Relaxed structures: PdZn

In PdZn, every Zn atom was replaced by Ag, In or Au. Each began in the structure of PdZn, and the atoms and the lattice relaxed within its symmetry.

PdZn (P4/mmm), relaxed in rVV10 (VASP):
{"group": "P4/mmm", "cell": {"a": 2.939, "c": 3.426}, "sites": [["Pd", "1a", 0, 0, 0], ["Zn", "1d", 0.5, 0.5, 0.5]]}

PdAg (P4/mmm), relaxed in rVV10 (VASP):
{"group": "P4/mmm", "cell": {"a": 2.868, "c": 4.097}, "sites": [["Ag", "1d", 0.5, 0.5, 0.5], ["Pd", "1a", 0, 0, 0]]}

PdAg (P4/mmm), relaxed in r2SCAN (our DFT code):
{"group": "P4/mmm", "cell": {"a": 2.823, "c": 4.014}, "sites": [["Ag", "1d", 0.5, 0.5, 0.5], ["Pd", "1a", 0, 0, 0]]}

PdAu (P4/mmm), relaxed in rVV10 (VASP):
{"group": "P4/mmm", "cell": {"a": 2.903, "c": 4.067}, "sites": [["Au", "1d", 0.5, 0.5, 0.5], ["Pd", "1a", 0, 0, 0]]}

PdAu (P4/mmm), relaxed in LDA (SIESTA):
{"group": "P4/mmm", "cell": {"a": 2.827, "c": 3.82}, "sites": [["Au", "1d", 0.5, 0.5, 0.5], ["Pd", "1a", 0, 0, 0]]}

PdAg (P4/mmm), held on the lattice of PdZn, relaxed in PBEsol (our DFT code):
{"group": "P4/mmm", "cell": {"a": 2.865, "c": 3.339}, "sites": [["Ag", "1d", 0.5, 0.5, 0.5], ["Pd", "1a", 0, 0, 0]]}

PdAg (P4/mmm), held on the lattice of PdZn, relaxed in rVV10 (VASP):
{"group": "P4/mmm", "cell": {"a": 2.938, "c": 3.426}, "sites": [["Ag", "1d", 0.5, 0.5, 0.5], ["Pd", "1a", 0, 0, 0]]}

PdAg (P4/mmm), held on the lattice of PdZn, relaxed in r2SCAN (our DFT code):
{"group": "P4/mmm", "cell": {"a": 2.887, "c": 3.342}, "sites": [["Ag", "1d", 0.5, 0.5, 0.5], ["Pd", "1a", 0, 0, 0]]}
